Relaxed structures: SiGe

One point defect at a time was put into SiGe: Ge vacancy (site 2 of 3); Ge vacancy (site 3 of 3); H interstitial. The perfect cell has 32 atoms. Its lattice was held, and the atoms relaxed.

A neutral Ge vacancy (site 2 of 3) in SiGe (Cm), 32-atom cell, relaxed in PBEsol:
31
Lattice="-0.0058 -7.8404 -0.0021 -7.8344 3.9245 -5.5405 7.8402 3.913 -5.5405" pbc="T T T"
Ge -0.947 -0.018 -9.009
Si -0.946 3.927 -9.003
Si -2.972 -0.006 -7.703
Si -2.935 3.929 -7.728
Si 1.037 0.055 -7.606
Si 4.841 0.052 -7.606
Si 0.984 3.84 -7.601
Si 4.9 3.837 -7.601
Ge -2.975 -1.968 -6.306
Ge 1 -1.973 -6.328
Ge 4.875 -1.976 -6.328
Ge -2.89 1.969 -6.313
Ge 1.234 1.945 -6.059
Ge 4.647 1.942 -6.059
Si -4.9 -1.99 -4.876
Si 2.938 -1.99 -4.94
Ge -0.977 -1.932 -4.88
Ge 6.852 -1.938 -4.88
Si -0.911 1.925 -4.85
Si 6.792 1.92 -4.85
Ge -4.897 1.987 -4.861
Ge 2.939 0.041 -3.64
Si -4.901 -3.886 -3.47
Ge -1.015 -3.937 -3.468
Si 2.936 -3.843 -3.53
Ge -4.898 -0.04 -3.468
Si -1.01 0.009 -3.463
Si 1.01 -3.928 -2.163
Si 0.979 0.007 -2.187
Ge 1.009 -5.889 -0.766
Ge 0.93 -1.953 -0.772

A neutral Ge vacancy (site 3 of 3) in SiGe (Cm), 32-atom cell, relaxed in PBEsol:
31
Lattice="-0.0058 -7.8404 -0.0021 -7.8344 3.9245 -5.5405 7.8402 3.913 -5.5405" pbc="T T T"
Ge -0.973 1.994 -10.376
Si -0.958 5.848 -10.327
Ge -0.944 -0.003 -8.941
Si 2.903 0.052 -8.93
Si -0.924 3.922 -8.928
Ge 2.914 3.857 -8.936
Si -3.013 -0.024 -7.692
Si -2.942 3.942 -7.687
Si 1.002 0.116 -7.467
Si 0.976 3.784 -7.455
Ge -2.968 -1.961 -6.266
Ge 4.868 -1.965 -6.271
Ge -2.881 1.958 -6.295
Ge 4.905 1.958 -6.267
Ge 1.016 -1.965 -6.246
Ge 2.583 2 -5.197
Si -0.719 1.921 -5.115
Si -4.899 -1.99 -4.834
Si 2.941 -1.985 -4.835
Ge -0.972 -1.937 -4.835
Ge -4.911 1.992 -4.792
Ge -0.949 -4.029 -3.558
Si 2.897 -3.968 -3.57
Si -0.941 0.096 -3.558
Ge 2.909 0.057 -3.572
Si -2.93 -3.928 -2.134
Si 1.01 -3.933 -2.143
Si -2.861 0.015 -2.137
Si 0.959 0.013 -2.144
Ge 1.01 -5.882 -0.727
Ge 0.941 -1.96 -0.746

A neutral H interstitial in SiGe (Cm), 32-atom cell, relaxed in PBEsol:
33
Lattice="-0.0058 -7.8404 -0.0021 -7.8344 3.9245 -5.5405 7.8402 3.913 -5.5405" pbc="T T T"
Ge -1.418 -0.035 -9.319
Si -1.009 3.953 -9.016
H -0.016 -0.055 -8.33
Si -2.945 3.921 -7.68
Si 0.938 3.926 -7.691
Si -3.072 0.002 -7.628
Si 1.322 0.011 -7.452
Ge -2.988 -1.974 -6.289
Ge 4.814 -1.954 -6.33
Ge 4.872 1.933 -6.338
Ge -2.922 1.973 -6.289
Ge 1.015 -2.009 -6.244
Ge 0.948 2.015 -6.246
Si -4.929 -1.973 -4.891
Ge -1.004 -1.928 -4.873
Ge 6.813 -1.87 -4.941
Si -1.002 1.931 -4.874
Si 6.8 1.857 -4.947
Ge -4.933 1.98 -4.895
Si 2.938 -2.007 -4.85
Ge 2.938 2.005 -4.848
Ge -1.004 -3.954 -3.5
Si -4.875 -3.889 -3.549
Si 2.889 -3.889 -3.461
Ge -4.914 -0.027 -3.497
Si -1.005 0.031 -3.495
Ge 2.907 -0.035 -3.496
Si -3 -3.925 -2.182
Si 0.954 -3.923 -2.139
Si -2.929 0.002 -2.139
Si 0.922 -0.002 -2.144
Ge 0.988 -5.886 -0.77
Ge 0.917 -1.963 -0.77
